Relaxed structures: VCr

Films of VCr with (110) faces were cut to different thicknesses. Each has the bulk's composition, and bare surfaces. Indices refer to the conventional cell of the ordered crystal (Imma). On the cubic axes of the simpler crystal in which V and Cr aren't told apart, (110) is of the type {211}. The in-plane lattice was held at the bulk's, and all atoms relaxed.

The (110) surface of VCr (Imma), 3.5 Å film, relaxed in r2SCAN (VASP) (doubtful):
6
Lattice="4.8583 -0.0218 0 -2.313 4.2724 0 0 0 15.3381" pbc="T T F"
V 2.08 1.563 6.613
Cr -1.4 3.628 6.718
V -0.439 1.258 7.669
Cr 0.788 3.411 7.669
Cr 1.877 0.965 8.62
V 3.027 3.145 8.725

The (110) surface of VCr (Imma), 3.5 Å film, relaxed in PBEsol (GPAW) (doubtful):
6
Lattice="4.8211 0.0008 0 -2.2756 4.2502 0 0 0 15.3381" pbc="T T F"
V 2.08 1.573 6.608
Cr -1.378 3.618 6.73
V -0.439 1.258 7.669
Cr 0.811 3.397 7.669
Cr 1.859 0.973 8.609
V 3.018 3.14 8.731

The (110) surface of VCr (Imma), 4.7 Å film, relaxed in r2SCAN (VASP):
8
Lattice="4.8583 -0.0218 0 -2.313 4.2724 0 0 0 16.5072" pbc="T T F"
V 2.033 1.51 6.62
Cr -1.385 3.638 6.694
V -0.464 1.205 7.693
Cr 0.753 3.362 7.723
Cr 1.827 0.947 8.785
V 3.044 3.104 8.814
Cr 3.965 0.671 9.814
V 0.547 2.799 9.888

The (110) surface of VCr (Imma), 4.7 Å film, relaxed in PBEsol (GPAW):
8
Lattice="4.8211 0.0008 0 -2.2756 4.2502 0 0 0 16.5072" pbc="T T F"
V 2.028 1.514 6.613
Cr -1.37 3.608 6.708
V -0.458 1.206 7.684
Cr 0.776 3.358 7.727
Cr 1.805 0.951 8.781
V 3.038 3.104 8.823
Cr 3.951 0.701 9.799
V 0.553 2.796 9.894

The (110) surface of VCr (Imma), 5.8 Å film, relaxed in r2SCAN (VASP):
10
Lattice="4.8583 -0.0218 0 -2.313 4.2724 0 0 0 17.6762" pbc="T T F"
V 2.075 1.531 6.595
Cr -1.325 3.732 6.652
V -0.422 1.231 7.624
Cr 0.749 3.425 7.668
Cr 1.776 0.908 8.838
V 3.016 3.052 8.838
Cr 3.93 0.603 10.008
V 0.454 2.693 10.053
Cr 2.68 2.286 11.024
V 1.368 0.35 11.082

The (110) surface of VCr (Imma), 5.8 Å film, relaxed in PBEsol (GPAW):
10
Lattice="4.8211 0.0008 0 -2.2756 4.2502 0 0 0 17.6762" pbc="T T F"
V 2.08 1.553 6.601
Cr -1.321 3.704 6.667
V -0.414 1.235 7.623
Cr 0.776 3.418 7.672
Cr 1.764 0.915 8.838
V 3.013 3.055 8.838
Cr 3.912 0.605 10.004
V 0.454 2.684 10.053
Cr 2.67 2.319 11.009
V 1.351 0.336 11.075

The (110) surface of VCr (Imma), 7.0 Å film, relaxed in r2SCAN (VASP):
12
Lattice="4.8583 -0.0218 0 -2.313 4.2724 0 0 0 18.8453" pbc="T T F"
V 2.076 1.536 6.617
Cr -1.358 3.707 6.659
V -0.427 1.233 7.631
Cr 0.752 3.421 7.661
Cr 1.802 0.907 8.816
V 3.015 3.07 8.786
Cr 3.952 0.566 10.029
V 0.425 2.676 10.06
V 1.322 0.262 11.215
Cr 2.689 2.325 11.184
Cr -0.06 2.06 12.186
V 1.365 4.21 12.228

The (110) surface of VCr (Imma), 7.0 Å film, relaxed in PBEsol (GPAW):
12
Lattice="4.8211 0.0008 0 -2.2756 4.2502 0 0 0 18.8453" pbc="T T F"
V 2.078 1.541 6.617
Cr -1.351 3.682 6.676
V -0.423 1.236 7.635
Cr 0.782 3.409 7.666
Cr 1.786 0.916 8.821
V 3.009 3.071 8.801
Cr 3.93 0.579 10.024
V 0.431 2.675 10.044
V 1.319 0.259 11.21
Cr 2.659 2.337 11.179
Cr -0.03 2.063 12.169
V 1.363 4.205 12.229
